Relaxed structures: Mo4S3Te5

Biaxial strain was applied to Mo4S3Te5 in the (001) plane. Positive strain is tensile. Indices refer to the conventional cell of the ordered crystal (Pm). The atoms and the rest of the lattice relaxed, so that the only stress is the imposed one.

Mo4S3Te5 (Pm), relaxed in PBE+D3(BJ) (GPAW):
{"group": "Pm", "cell": {"a": 5.769, "b": 3.354, "c": 13.522, "beta": 92.05}, "sites": [["Mo", "1a", 0.3581, 0, 0.2515], ["Mo", "1a", 0.9815, 0, 0.7418], ["Mo", "1b", 0.4666, 0.5, 0.7441], ["Mo", "1b", 0.8593, 0.5, 0.2514], ["S", "1a", 0.0169, 0, 0.1434], ["S", "1a", 0.3012, 0, 0.6347], ["S", "1b", 0.5348, 0.5, 0.3586], ["Te", "1a", 0.0382, 0, 0.3937], ["Te", "1a", 0.3175, 0, 0.8857], ["Te", "1b", 0.5134, 0.5, 0.1107], ["Te", "1b", 0.7917, 0.5, 0.6046], ["Te", "1b", 0.8207, 0.5, 0.8798]]}

Mo4S3Te5 (Pm), -1.5% biaxial strain in the (001) plane, relaxed in PBE+D3(BJ) (GPAW):
{"group": "Pm", "cell": {"a": 5.683, "b": 3.303, "c": 13.621, "beta": 92.1}, "sites": [["Mo", "1a", 0.3583, 0, 0.2514], ["Mo", "1a", 0.9799, 0, 0.742], ["Mo", "1b", 0.4675, 0.5, 0.7441], ["Mo", "1b", 0.8595, 0.5, 0.2513], ["S", "1a", 0.0165, 0, 0.1427], ["S", "1a", 0.3002, 0, 0.6345], ["S", "1b", 0.5355, 0.5, 0.359], ["Te", "1a", 0.0394, 0, 0.3939], ["Te", "1a", 0.3178, 0, 0.886], ["Te", "1b", 0.5132, 0.5, 0.1102], ["Te", "1b", 0.7909, 0.5, 0.6041], ["Te", "1b", 0.8211, 0.5, 0.881]]}

Mo4S3Te5 (Pm), +1.5% biaxial strain in the (001) plane, relaxed in PBE+D3(BJ) (GPAW):
{"group": "Pm", "cell": {"a": 5.856, "b": 3.404, "c": 13.428, "beta": 92.01}, "sites": [["Mo", "1a", 0.358, 0, 0.2516], ["Mo", "1a", 0.9828, 0, 0.7417], ["Mo", "1b", 0.4657, 0.5, 0.7441], ["Mo", "1b", 0.8591, 0.5, 0.2515], ["S", "1a", 0.0174, 0, 0.1441], ["S", "1a", 0.3019, 0, 0.635], ["S", "1b", 0.5345, 0.5, 0.3581], ["Te", "1a", 0.0373, 0, 0.3934], ["Te", "1a", 0.3172, 0, 0.8855], ["Te", "1b", 0.5135, 0.5, 0.111], ["Te", "1b", 0.7923, 0.5, 0.6052], ["Te", "1b", 0.8203, 0.5, 0.8788]]}

Mo4S3Te5 (Pm), +3% biaxial strain in the (001) plane, relaxed in PBE+D3(BJ) (GPAW):
{"group": "Pm", "cell": {"a": 5.943, "b": 3.454, "c": 13.337, "beta": 92.0}, "sites": [["Mo", "1a", 0.3583, 0, 0.2517], ["Mo", "1a", 0.9837, 0, 0.7415], ["Mo", "1b", 0.4644, 0.5, 0.7441], ["Mo", "1b", 0.8593, 0.5, 0.2515], ["S", "1a", 0.0182, 0, 0.1447], ["S", "1a", 0.3019, 0, 0.6353], ["S", "1b", 0.5348, 0.5, 0.3577], ["Te", "1a", 0.0367, 0, 0.3932], ["Te", "1a", 0.3168, 0, 0.8853], ["Te", "1b", 0.5136, 0.5, 0.1114], ["Te", "1b", 0.7926, 0.5, 0.6058], ["Te", "1b", 0.8197, 0.5, 0.8778]]}

Mo4S3Te5 (Pm), +3% biaxial strain in the (001) plane, other dimensions held, relaxed in PBE+D3(BJ) (GPAW):
{"group": "Pm", "cell": {"a": 5.943, "b": 3.454, "c": 13.523, "beta": 92.1}, "sites": [["Mo", "1a", 0.3592, 0, 0.2516], ["Mo", "1a", 0.9826, 0, 0.7418], ["Mo", "1b", 0.4636, 0.5, 0.7441], ["Mo", "1b", 0.8601, 0.5, 0.2515], ["S", "1a", 0.0186, 0, 0.1463], ["S", "1a", 0.3003, 0, 0.6368], ["S", "1b", 0.536, 0.5, 0.3561], ["Te", "1a", 0.0381, 0, 0.3916], ["Te", "1a", 0.3168, 0, 0.8837], ["Te", "1b", 0.5142, 0.5, 0.1128], ["Te", "1b", 0.7914, 0.5, 0.6074], ["Te", "1b", 0.8189, 0.5, 0.8762]]}
